Relaxed structures: TlCuS

Sheets with different numbers of (001) layers were taken from layered TlCuS, stacked as in the bulk. Indices refer to the conventional cell of the ordered crystal (P4/nmm). Each sheet stands free in vacuum, and its atoms and in-plane lattice relaxed.

TlCuS (P4/nmm), relaxed in rVV10 (our DFT code):
{"group": "P4/nmm", "origin": 2, "cell": {"a": 3.956, "c": 8.27}, "sites": [["Cu", "2a", 0.25, 0.75, 0], ["S", "2c", 0.25, 0.25, 0.1732], ["Tl", "2c", 0.25, 0.25, 0.6558]]}

TlCuS (P4/nmm), relaxed in LDA (VASP):
{"group": "P4/nmm", "origin": 2, "cell": {"a": 3.778, "c": 8.064}, "sites": [["Cu", "2a", 0.25, 0.75, 0], ["S", "2c", 0.25, 0.25, 0.174], ["Tl", "2c", 0.25, 0.25, 0.6534]]}

A sheet of TlCuS (P4/nmm), 1 layer, relaxed in r2SCAN+rVV10 (our DFT code):
6
Lattice="3.8101 0 0 0 3.8101 0 0 0 18.6919" pbc="T T F"
Tl 0 1.905 6.464
S 1.905 0 7.909
Cu 0 0 9.346
Cu 1.905 1.905 9.346
S 0 1.905 10.783
Tl 1.905 0 12.228

A sheet of TlCuS (P4/nmm), 1 layer, relaxed in rVV10 (our DFT code):
6
Lattice="3.8802 0 0 0 3.8802 0 0 0 18.6919" pbc="T T F"
Tl 0 1.94 6.392
S 1.94 0 7.868
Cu 0 0 9.346
Cu 1.94 1.94 9.346
S 0 1.94 10.823
Tl 1.94 0 12.3

A sheet of TlCuS (P4/nmm), 1 layer, relaxed in LDA (VASP):
6
Lattice="3.729 0 0 0 3.729 0 0 0 18.6919" pbc="T T F"
Tl 0 1.865 6.496
S 1.865 0 7.913
Cu 0 0 9.346
Cu 1.865 1.865 9.346
S 0 1.865 10.778
Tl 1.865 0 12.195

A sheet of TlCuS (P4/nmm), 2 layers, relaxed in r2SCAN+rVV10 (our DFT code) (doubtful):
12
Lattice="3.8316 0 0 0 3.8316 0 0 0 26.9611" pbc="T T F"
Tl 0 1.916 6.451
S 1.916 0 7.877
Cu 0 0 9.305
Cu 1.916 1.916 9.305
S 0 1.916 10.727
Tl 1.916 0 12.159
Tl 0 1.916 14.802
S 1.916 0 16.234
Cu 0 0 17.657
Cu 1.916 1.916 17.657
S 0 1.916 19.084
Tl 1.916 0 20.51

A sheet of TlCuS (P4/nmm), 2 layers, relaxed in rVV10 (our DFT code):
12
Lattice="3.9127 0 0 0 3.9127 0 0 0 26.9611" pbc="T T F"
Tl 0 1.956 6.353
S 1.956 0 7.798
Cu 0 0 9.261
Cu 1.956 1.956 9.261
S 0 1.956 10.715
Tl 1.956 0 12.168
Tl 0 1.956 14.793
S 1.956 0 16.246
Cu 0 0 17.7
Cu 1.956 1.956 17.7
S 0 1.956 19.163
Tl 1.956 0 20.608

A sheet of TlCuS (P4/nmm), 2 layers, relaxed in LDA (VASP):
12
Lattice="3.7448 0 0 0 3.7448 0 0 0 26.9611" pbc="T T F"
Tl 0 1.872 6.533
S 1.872 0 7.935
Cu 0 0 9.359
Cu 1.872 1.872 9.359
S 0 1.872 10.783
Tl 1.872 0 12.209
Tl 0 1.872 14.753
S 1.872 0 16.178
Cu 0 0 17.602
Cu 1.872 1.872 17.602
S 0 1.872 19.026
Tl 1.872 0 20.428
